Relaxed structures: ZnSnAsP

In ZnSnAsP, a fraction x of the Zn atoms was replaced by Cd. Every composition used one cell of 8 atoms with 2 of these sites, and the atoms and the lattice relaxed.

ZnSnAsP (Cc), relaxed in optB88-vdW (CP2K):
{"group": "Cc", "cell": {"a": 8.271, "b": 8.275, "c": 7.18, "beta": 125.14}, "sites": [["As", "4a", 0.0112, 0.1106, 0.7499], ["P", "4a", 0.4882, 0.1338, 0.7501], ["Sn", "4a", 0.1186, 0.3776, 0.9998], ["Zn", "4a", 0.132, 0.1367, 0.5002]]}

ZnCdSn2As2P2 (P1), relaxed in PBEsol (our DFT code):
8
Lattice="0.0012 5.8557 0.0128 -5.8523 -0.0012 0 2.9254 -2.9144 5.8242" pbc="T T T"
Sn -2.975 2.947 0.008
P -4.442 1.556 1.525
As -1.378 4.341 1.524
Sn -2.94 0.056 2.917
Zn -0.022 2.825 2.92
As 1.368 -1.537 4.308
P -1.412 1.525 4.317
Cd -2.83 -2.882 5.822

ZnCdSn2As2P2 (P1), relaxed in optB88-vdW (CP2K):
8
Lattice="0.0013 5.9876 0.0177 -5.9807 -0.0013 0.0008 2.9888 -2.9755 5.9473" pbc="T T T"
Sn -3.036 3.022 0.014
P -4.518 1.593 1.558
As -1.412 4.443 1.562
Sn -3.002 0.054 2.984
Zn -0.02 2.871 2.979
As 1.387 -1.555 4.399
P -1.447 1.553 4.415
Cd -2.904 -2.931 5.944

CdSnAsP (Cc), relaxed in PBEsol (our DFT code):
{"group": "Cc", "cell": {"a": 8.48, "b": 8.483, "c": 7.23, "beta": 125.54}, "sites": [["As", "4a", 0.4987, 0.3774, 0.2508], ["Cd", "4a", 0.1316, 0.1361, 0.5005], ["P", "4a", 0.0001, 0.3794, 0.2491], ["Sn", "4a", 0.1196, 0.3778, 0.9996]]}

CdSnAsP (Cc), relaxed in optB88-vdW (CP2K):
{"group": "Cc", "cell": {"a": 8.674, "b": 8.679, "c": 7.378, "beta": 125.57}, "sites": [["As", "4a", 0.4979, 0.3769, 0.2511], ["Cd", "4a", 0.1309, 0.1361, 0.5005], ["P", "4a", 0.0013, 0.3811, 0.2488], ["Sn", "4a", 0.1199, 0.3775, 0.9996]]}
